Relaxed structures: Nb12Al3Sn

One point defect at a time was put into Nb12Al3Sn: Nb vacancy (site 2 of 5); Al-on-Nb antisite (site 2 of 5); Nb vacancy (site 5 of 5). The perfect cell has 32 atoms. Its lattice was held, and the atoms relaxed.

Nb12Al3Sn (Pmmm), relaxed in r2SCAN:
{"group": "Pmmm", "cell": {"a": 5.217, "b": 5.233, "c": 10.391}, "sites": [["Al", "1f", 0.5, 0.5, 0], ["Al", "2q", 0, 0, 0.2507], ["Nb", "2i", 0.2598, 0, 0], ["Nb", "2j", 0.2393, 0, 0.5], ["Nb", "2r", 0, 0.5, 0.1236], ["Nb", "2r", 0, 0.5, 0.3677], ["Nb", "4v", 0.5, 0.2432, 0.2429], ["Sn", "1h", 0.5, 0.5, 0.5]]}

Nb12Al3Sn (Pmmm), relaxed in PBEsol:
{"group": "Pmmm", "cell": {"a": 5.173, "b": 5.188, "c": 10.32}, "sites": [["Al", "1f", 0.5, 0.5, 0], ["Al", "2q", 0, 0, 0.2504], ["Nb", "2i", 0.2577, 0, 0], ["Nb", "2j", 0.2399, 0, 0.5], ["Nb", "2r", 0, 0.5, 0.1243], ["Nb", "2r", 0, 0.5, 0.3683], ["Nb", "4v", 0.5, 0.244, 0.2435], ["Sn", "1h", 0.5, 0.5, 0.5]]}

A neutral Nb vacancy (site 2 of 5) in Nb12Al3Sn (Pmmm), 32-atom cell, relaxed in r2SCAN:
{"group": "Fmm2", "cell": {"a": 10.466, "b": 20.782, "c": 10.433}, "sites": [["Al", "8b", 0.25, 0.25, 0.4982], ["Al", "8c", 0, 0.1224, 0.2495], ["Al", "8c", 0, 0.1291, 0.7495], ["Nb", "4a", 0, 0, 0.1207], ["Nb", "4a", 0, 0, 0.3759], ["Nb", "4a", 0, 0, 0.6424], ["Nb", "8c", 0, 0.2465, 0.3762], ["Nb", "8c", 0, 0.2469, 0.1219], ["Nb", "16e", 0.1209, 0.1261, 0.502], ["Nb", "16e", 0.123, 0.1289, 0.002], ["Nb", "16e", 0.2462, 0.0643, 0.2498], ["Nb", "16e", 0.2466, 0.1864, 0.2465], ["Sn", "8d", 0.2494, 0, 0.9997]]}

A neutral Nb vacancy (site 2 of 5) in Nb12Al3Sn (Pmmm), 32-atom cell, relaxed in PBEsol:
{"group": "Fmm2", "cell": {"a": 10.376, "b": 20.639, "c": 10.345}, "sites": [["Al", "8b", 0.25, 0.25, 0.4985], ["Al", "8c", 0, 0.123, 0.2504], ["Al", "8c", 0, 0.1283, 0.7499], ["Nb", "4a", 0, 0, 0.1233], ["Nb", "4a", 0, 0, 0.3762], ["Nb", "4a", 0, 0, 0.6393], ["Nb", "8c", 0, 0.247, 0.3762], ["Nb", "8c", 0, 0.2472, 0.1225], ["Nb", "16e", 0.1216, 0.1259, 0.5021], ["Nb", "16e", 0.1226, 0.1289, 0.0023], ["Nb", "16e", 0.2463, 0.0643, 0.2487], ["Nb", "16e", 0.2472, 0.1865, 0.2471], ["Sn", "8d", 0.2475, 0, 0.9982]]}

A neutral Al-on-Nb antisite (site 2 of 5) in Nb12Al3Sn (Pmmm), 32-atom cell, relaxed in r2SCAN:
{"group": "Fmm2", "cell": {"a": 10.466, "b": 20.782, "c": 10.433}, "sites": [["Al", "4a", 0, 0, 0.874], ["Al", "8b", 0.25, 0.25, 0.4972], ["Al", "8c", 0, 0.1248, 0.2513], ["Al", "8c", 0, 0.1265, 0.7472], ["Nb", "4a", 0, 0, 0.1357], ["Nb", "4a", 0, 0, 0.3741], ["Nb", "4a", 0, 0, 0.6212], ["Nb", "8c", 0, 0.2476, 0.1192], ["Nb", "8c", 0, 0.2481, 0.3774], ["Nb", "16e", 0.122, 0.1279, 0.0036], ["Nb", "16e", 0.1233, 0.1277, 0.5006], ["Nb", "16e", 0.2493, 0.1864, 0.7458], ["Nb", "16e", 0.2498, 0.0644, 0.2512], ["Sn", "8d", 0.25, 0, 0.0029]]}

A neutral Al-on-Nb antisite (site 2 of 5) in Nb12Al3Sn (Pmmm), 32-atom cell, relaxed in PBEsol:
{"group": "Fmm2", "cell": {"a": 10.376, "b": 20.639, "c": 10.345}, "sites": [["Al", "4a", 0, 0, 0.8739], ["Al", "8b", 0.25, 0.25, 0.4972], ["Al", "8c", 0, 0.1248, 0.2515], ["Al", "8c", 0, 0.1267, 0.7473], ["Nb", "4a", 0, 0, 0.1353], ["Nb", "4a", 0, 0, 0.3743], ["Nb", "4a", 0, 0, 0.6212], ["Nb", "8c", 0, 0.2476, 0.1198], ["Nb", "8c", 0, 0.2483, 0.3767], ["Nb", "16e", 0.1221, 0.1277, 0.0032], ["Nb", "16e", 0.1232, 0.1276, 0.5007], ["Nb", "16e", 0.2495, 0.1865, 0.7462], ["Nb", "16e", 0.25, 0.0643, 0.251], ["Sn", "8d", 0.2499, 0, 0.5027]]}

A neutral Nb vacancy (site 5 of 5) in Nb12Al3Sn (Pmmm), 32-atom cell, relaxed in r2SCAN:
31
Lattice="-5.2167 5.2329 0 -5.2167 -5.2329 0 5.2167 0 10.391" pbc="T T T"
Al -7.825 -2.579 0.049
Nb -3.865 -0.014 0.029
Nb -1.351 -0.014 0.029
Nb -5.291 -2.609 1.317
Nb -5.143 2.624 1.317
Nb -2.608 -1.495 2.529
Nb -7.825 -1.12 2.495
Nb -2.608 1.272 2.535
Al -5.126 -0.046 2.605
Al -0.091 -0.046 2.605
Nb -5.249 -2.631 3.824
Nb -5.185 2.602 3.824
Sn -2.608 2.619 5.136
Sn -2.608 -2.658 5.229
Nb -6.459 -0.026 5.227
Nb -3.94 -0.026 5.182
Nb -1.276 -0.026 5.182
Nb 1.242 -0.026 5.227
Nb 0.03 -2.587 6.536
Nb -0.03 2.645 6.536
Nb 2.608 -1.275 7.784
Al -5.214 0.021 7.796
Al -0.003 0.021 7.796
Nb -2.608 1.31 7.809
Nb -2.608 -1.264 7.893
Nb 2.608 1.296 7.927
Nb -0.037 -2.572 9.136
Nb 0.037 2.661 9.136
Al -2.608 2.638 10.31
Nb -3.894 0.016 10.364
Nb -1.322 0.016 10.364

A neutral Nb vacancy (site 5 of 5) in Nb12Al3Sn (Pmmm), 32-atom cell, relaxed in PBEsol:
31
Lattice="-5.1726 5.1882 0 -5.1726 -5.1882 0 5.1726 0 10.3197" pbc="T T T"
Al -7.759 -2.572 0.041
Nb -3.843 -0.015 0.031
Nb -1.33 -0.015 0.031
Nb -5.243 -2.584 1.311
Nb -5.102 2.604 1.311
Nb -2.586 -1.454 2.51
Nb -7.759 -1.133 2.481
Nb -2.586 1.258 2.521
Al -5.104 -0.029 2.586
Al -0.069 -0.029 2.586
Nb -5.204 -2.59 3.801
Nb -5.141 2.598 3.801
Nb -3.913 -0.022 5.145
Nb -1.26 -0.022 5.145
Sn -2.586 2.592 5.108
Sn -2.586 -2.63 5.18
Nb -6.411 -0.024 5.191
Nb 1.238 -0.024 5.191
Nb 0.026 -2.576 6.496
Nb -0.026 2.612 6.496
Nb 2.586 -1.267 7.73
Al -5.17 0.016 7.744
Al -0.003 0.016 7.744
Nb -2.586 -1.261 7.834
Nb -2.586 1.3 7.757
Nb 2.586 1.287 7.857
Nb -0.033 -2.555 9.064
Nb 0.033 2.633 9.064
Nb -3.859 0.006 10.297
Nb -1.314 0.006 10.297
Al -2.586 2.609 10.253
